Relaxed structures: TaNbN2

In TaNbN2, every Nb atom was replaced by Ti, V or W. Each began in the structure of TaNbN2, and the atoms and the lattice relaxed within its symmetry.

TaTiN2 (Cm), unstable to distortion according to a learned potential, relaxed in PBEsol:
{"group": "Cm", "cell": {"a": 12.662, "b": 3.142, "c": 5.519, "beta": 115.69}, "sites": [["N", "2a", 0.0646, 0, 0.4104], ["N", "2a", 0.0694, 0.5, 0.9003], ["N", "2a", 0.3129, 0, 0.9761], ["N", "2a", 0.3216, 0.5, 0.4822], ["Ta", "2a", 0.2382, 0, 0.5679], ["Ta", "2a", 0.4876, 0, 0.1452], ["Ti", "2a", 0.2428, 0.5, 0.0774], ["Ti", "2a", 0.4928, 0.5, 0.6705]]}

TaVN2 (Cm), unstable to distortion according to a learned potential, relaxed in r2SCAN:
{"group": "Cm", "cell": {"a": 12.546, "b": 3.096, "c": 5.306, "beta": 113.98}, "sites": [["N", "2a", 0.1729, 0, 0.5233], ["N", "2a", 0.185, 0.5, 0.0073], ["N", "2a", 0.4275, 0, 0.1103], ["N", "2a", 0.4336, 0.5, 0.5828], ["Ta", "2a", 0.0123, 0.5, 0.853], ["Ta", "2a", 0.2609, 0.5, 0.4298], ["V", "2a", 0.0126, 0, 0.3286], ["V", "2a", 0.2652, 0, 0.9349]]}

TaVN2 (Cm), unstable to distortion according to a learned potential, relaxed in PBEsol:
{"group": "Cm", "cell": {"a": 12.489, "b": 3.071, "c": 5.281, "beta": 113.78}, "sites": [["N", "2a", 0.1727, 0, 0.5274], ["N", "2a", 0.1856, 0.5, 0.0088], ["N", "2a", 0.4278, 0, 0.1081], ["N", "2a", 0.433, 0.5, 0.5808], ["Ta", "2a", 0.0129, 0.5, 0.8502], ["Ta", "2a", 0.2602, 0.5, 0.4301], ["V", "2a", 0.0123, 0, 0.3295], ["V", "2a", 0.2654, 0, 0.9352]]}

TaWN2 (Cm), relaxed in r2SCAN:
{"group": "Cm", "cell": {"a": 13.34, "b": 3.04, "c": 5.281, "beta": 112.47}, "sites": [["N", "2a", 0.0693, 0, 0.4174], ["N", "2a", 0.079, 0.5, 0.8862], ["N", "2a", 0.3243, 0.5, 0.4893], ["N", "2a", 0.3243, 0, 0.9976], ["Ta", "2a", 0.2315, 0, 0.5676], ["Ta", "2a", 0.4867, 0, 0.1373], ["W", "2a", 0.2339, 0.5, 0.0753], ["W", "2a", 0.4809, 0.5, 0.6592]]}

TaWN2 (Cm), held on the lattice of TaNbN2, relaxed in r2SCAN:
{"group": "Cm", "cell": {"a": 13.263, "b": 3.162, "c": 5.461, "beta": 114.3}, "sites": [["N", "2a", 0.0657, 0, 0.7099], ["N", "2a", 0.0739, 0.5, 0.2721], ["N", "2a", 0.3238, 0.5, 0.1597], ["N", "2a", 0.3251, 0, 0.648], ["Ta", "2a", 0.233, 0, 0.9021], ["Ta", "2a", 0.4921, 0, 0.8449], ["W", "2a", 0.2334, 0.5, 0.3955], ["W", "2a", 0.483, 0.5, 0.2978]]}

TaWN2 (Cm), held on the lattice of TaNbN2, relaxed in PBEsol:
{"group": "Cm", "cell": {"a": 13.19, "b": 3.144, "c": 5.432, "beta": 114.31}, "sites": [["N", "2a", 0.0677, 0, 0.4241], ["N", "2a", 0.0733, 0.5, 0.8784], ["N", "2a", 0.3221, 0.5, 0.4826], ["N", "2a", 0.324, 0, 0.0014], ["Ta", "2a", 0.2348, 0, 0.5685], ["Ta", "2a", 0.4917, 0, 0.1432], ["W", "2a", 0.234, 0.5, 0.0688], ["W", "2a", 0.4823, 0.5, 0.663]]}
